GdIr4B4 (P42/n)

The starting structure is Materials Project mp-1106191.

Method
VASP relaxed the atoms and the lattice in PBE+U, with PBE PAW potentials (B, Gd, Ir), a 520 eV cutoff, Gaussian smearing of 0.1 eV, U = 6 eV on Gd f and 4×4×7 k-points along the computed cell's own vectors. The spins are collinear and spin–orbit coupling is left out, so no moment has an orbital part. An atom's moment is the part within a sphere round it, so the atoms' moments needn't add up to the cell's. In a test, a search of spin orders like the one below ended with antiparallel spins for three in four known antiferromagnets, and with parallel ones for seven in eight ferromagnets.

Computing times, on virtual CPUs of a shared Intel Xeon server
Method | k-points | Work | Runs | Total CPU time
PBE+U (VASP) | 4×4×7 | 1 cell of 18 atoms, relaxed | 4 | 2.7 h
A total includes any relaxation, mostly from another method's geometry, and further runs for band edges, spin states, other properties or references, whose cells and meshes can differ.

The PBE+U formation energy is against the pure elements, each relaxed by the same method, and has no fitted corrections. In a test on known compounds, such values lay typically 0.05 eV per atom from measured enthalpies, and over 0.18 in one case of ten. It doesn't show whether the crystal is stable against other compounds.

Results
Property | Method and value
Net spin moment of the 18-atom cell | PBE+U gives 14.18 μB
Formation energy | PBE+U gives −0.547 eV/atom
Volume | PBE+U gives 13.00 Å³ per atom

In PBE+U the state given has parallel spins, and no gap or one of under 0.1 eV. Its spins started with sizes of 7 μB on Gd. The crystal was first relaxed from a start with parallel spins, and one other pattern of signs was then tried at that geometry. The first state is the one given. The other had antiparallel spins that cancel, and lay within 1 meV per atom of Gd of it, above or below. So small a difference leaves the true order open. The relaxation kept the symmetry of the atoms and their starting spins. Any distortions of under 0.02 Å were then averaged out.

Structure
The crystal is tetragonal (P42/n). Its 18-atom cell in fractional coordinates:
a, b, c = 7.658, 7.658, 3.989 Å; α, β, γ = 90°, 90°, 90°
B 0.658 0.7785 0.1105
B 0.342 0.2215 0.1105
B 0.2785 0.842 0.6105
B 0.7215 0.158 0.6105
B 0.842 0.7215 0.3895
B 0.158 0.2785 0.3895
B 0.2215 0.658 0.8895
B 0.7785 0.342 0.8895
Gd 0 0 0
Gd 0.5 0.5 0.5
Ir 0.1597 0.3905 0.8883
Ir 0.8403 0.6095 0.8883
Ir 0.8905 0.3403 0.3883
Ir 0.1095 0.6597 0.3883
Ir 0.3403 0.1095 0.6117
Ir 0.6597 0.8905 0.6117
Ir 0.6095 0.1597 0.1117
Ir 0.3905 0.8403 0.1117

Spin moments in μB, in the same order of atoms:
PBE+U: 0.00 0.00 0.00 0.00 0.00 0.00 0.00 0.00 6.89 6.89 −0.01 −0.01 −0.01 −0.01 −0.01 −0.01 −0.01 −0.01